Relaxed structures: YZnSbO

Films of YZnSbO with (100) faces were cut to different thicknesses. Each has the bulk's composition, and bare surfaces. Indices refer to the conventional cell of the ordered crystal (P4/nmm). The in-plane lattice was held at the bulk's, and all atoms relaxed.

The (100) surface of YZnSbO (P4/nmm), 4.0 Å film, relaxed in r2SCAN (VASP):
8
Lattice="4.0703 0 0 0 9.435 0 0 0 15.0173" pbc="T T F"
Sb 2.035 7.983 5.925
O 0 4.131 6.729
Zn 0 9.304 6.794
Y 2.035 3.411 7.361
Y 0 6.024 7.656
Zn 2.035 0.131 8.223
O 2.035 5.304 8.288
Sb 0 1.452 9.092

The (100) surface of YZnSbO (P4/nmm), 4.0 Å film, relaxed in PBEsol (VASP):
8
Lattice="4.0346 0 0 0 9.3094 0 0 0 15.0173" pbc="T T F"
Sb 2.017 7.861 5.924
O 0 4.074 6.727
Zn 0 9.212 6.783
Y 2.017 3.357 7.351
Y 0 5.953 7.666
Zn 2.017 0.098 8.234
O 2.017 5.235 8.291
Sb 0 1.449 9.094

The (100) surface of YZnSbO (P4/nmm), 6.1 Å film, relaxed in r2SCAN (VASP):
12
Lattice="4.0703 0 0 0 9.435 0 0 0 17.0346" pbc="T T F"
Sb 2.035 7.783 6.054
Y 2.035 3.91 6.737
O 0 4.661 6.652
Zn 0 9.155 6.862
Sb 0 1.828 8.517
O 2.035 5.031 8.517
Y 0 6.023 8.517
Zn 2.035 8.737 8.517
Zn 0 9.155 10.173
Y 2.035 3.91 10.297
O 0 4.661 10.383
Sb 2.035 7.783 10.981

The (100) surface of YZnSbO (P4/nmm), 6.1 Å film, relaxed in PBEsol (VASP):
12
Lattice="4.0346 0 0 0 9.3094 0 0 0 17.0346" pbc="T T F"
Sb 2.017 7.632 6.07
Y 2.017 3.864 6.744
O 0 4.613 6.654
Zn 0 9.024 6.87
Sb 0 1.818 8.517
O 2.017 4.967 8.517
Y 0 5.963 8.517
Zn 2.017 8.655 8.517
Zn 0 9.024 10.165
Y 2.017 3.864 10.291
O 0 4.613 10.38
Sb 2.017 7.632 10.964

The (100) surface of YZnSbO (P4/nmm), 8.1 Å film, relaxed in r2SCAN (VASP):
16
Lattice="4.0703 0 0 0 9.435 0 0 0 19.0519" pbc="T T F"
Sb 2.035 7.458 6.222
O 0 4.458 6.685
Zn 0 8.9 6.716
Y 2.035 3.678 6.837
Sb 0 1.62 8.311
Y 0 5.798 8.436
Zn 2.035 9.163 8.394
O 2.035 4.77 8.628
O 0 4.665 10.424
Y 2.035 3.637 10.616
Zn 0 0.272 10.657
Sb 2.035 7.815 10.741
Y 0 5.758 12.215
Zn 2.035 0.535 12.336
O 2.035 4.977 12.367
Sb 0 1.977 12.83

The (100) surface of YZnSbO (P4/nmm), 8.1 Å film, relaxed in PBEsol (VASP):
16
Lattice="4.0346 0 0 0 9.3094 0 0 0 19.0519" pbc="T T F"
Sb 2.017 7.367 6.249
O 0 4.457 6.701
Zn 0 8.829 6.742
Y 2.017 3.688 6.843
Sb 0 1.663 8.33
Zn 2.017 9.053 8.428
Y 0 5.768 8.479
O 2.017 4.74 8.641
O 0 4.569 10.411
Zn 0 0.256 10.624
Y 2.017 3.541 10.572
Sb 2.017 7.647 10.721
Y 0 5.622 12.209
Zn 2.017 0.48 12.31
O 2.017 4.852 12.351
Sb 0 1.942 12.803
